Relaxed structures: RbCdIrCl6

In RbCdIrCl6, a fraction x of the Rb atoms was replaced by K. Every composition used one cell of 18 atoms with 2 of these sites, and the atoms and the lattice relaxed.

RbCdIrCl6 (C2), relaxed in HSE06 (VASP):
{"group": "C2", "cell": {"a": 6.575, "b": 11.388, "c": 7.286, "beta": 90.0}, "sites": [["Cd", "2b", 0, 0.6667, 0.5], ["Cl", "4c", 0.1348, 0.4827, 0.6866], ["Cl", "4c", 0.1565, 0.1912, 0.6866], ["Cl", "4c", 0.2086, 0.8261, 0.6866], ["Ir", "2b", 0, 0.3333, 0.5], ["Rb", "2a", 0, 0, 0]]}

RbCdIrCl6 (C2), relaxed in PBEsol (VASP):
{"group": "C2", "cell": {"a": 6.515, "b": 11.284, "c": 7.152, "beta": 90.0}, "sites": [["Cd", "2b", 0, 0.6667, 0.5], ["Cl", "4c", 0.1362, 0.4828, 0.6886], ["Cl", "4c", 0.1561, 0.1905, 0.6886], ["Cl", "4c", 0.2078, 0.8267, 0.6887], ["Ir", "2b", 0, 0.3333, 0.5], ["Rb", "2a", 0, 0, 0]]}

RbCdIrCl6 (started in C2), relaxed in r2SCAN (VASP):
{"group": "P312", "cell": {"a": 6.538, "c": 7.252}, "sites": [["Cd", "1f", "2/3", "1/3", 0.5], ["Cl", "6l", 0.0332, 0.3793, 0.3112], ["Ir", "1d", "1/3", "2/3", 0.5], ["Rb", "1a", 0, 0, 0]]}

KRbCd2Ir2Cl12 (C2), relaxed in PBEsol (VASP):
{"group": "C2", "cell": {"a": 15.376, "b": 11.281, "c": 6.515, "beta": 114.99}, "sites": [["Cd", "4c", 0.2496, 0.6668, 0.253], ["Cl", "4c", 0.151, 0.6922, 0.8132], ["Cl", "4c", 0.1513, 0.8269, 0.3621], ["Cl", "4c", 0.1522, 0.9842, 0.7909], ["Cl", "4c", 0.1541, 0.4815, 0.2883], ["Cl", "4c", 0.1549, 0.3264, 0.8602], ["Cl", "4c", 0.1552, 0.1889, 0.3062], ["Ir", "4c", 0.2482, 0.8333, 0.7516], ["K", "2a", 0, 0.9996, 0], ["Rb", "2b", 0, 0.5, 0.5]]}

KCdIrCl6 (C2), relaxed in HSE06 (VASP):
{"group": "C2", "cell": {"a": 6.568, "b": 11.373, "c": 6.883, "beta": 90.01}, "sites": [["Cd", "2b", 0, 0.6667, 0.5], ["Cl", "4c", 0.1351, 0.4828, 0.6976], ["Cl", "4c", 0.1566, 0.191, 0.6976], ["Cl", "4c", 0.2084, 0.8262, 0.6976], ["Ir", "2b", 0, 0.3333, 0.5], ["K", "2a", 0, 0, 0]]}

KCdIrCl6 (C2), relaxed in PBEsol (VASP):
{"group": "C2", "cell": {"a": 6.512, "b": 11.278, "c": 6.754, "beta": 90.01}, "sites": [["Cd", "2b", 0, 0.6667, 0.5], ["Cl", "4c", 0.136, 0.4829, 0.6999], ["Cl", "4c", 0.1563, 0.1905, 0.6999], ["Cl", "4c", 0.2077, 0.8266, 0.6999], ["Ir", "2b", 0, 0.3333, 0.5], ["K", "2a", 0, 0, 0]]}

KCdIrCl6 (started in C2), relaxed in r2SCAN (VASP):
{"group": "P312", "cell": {"a": 6.538, "c": 6.793}, "sites": [["Cd", "1f", "2/3", "1/3", 0.5], ["Cl", "6l", 0.033, 0.3797, 0.2984], ["Ir", "1d", "1/3", "2/3", 0.5], ["K", "1a", 0, 0, 0]]}
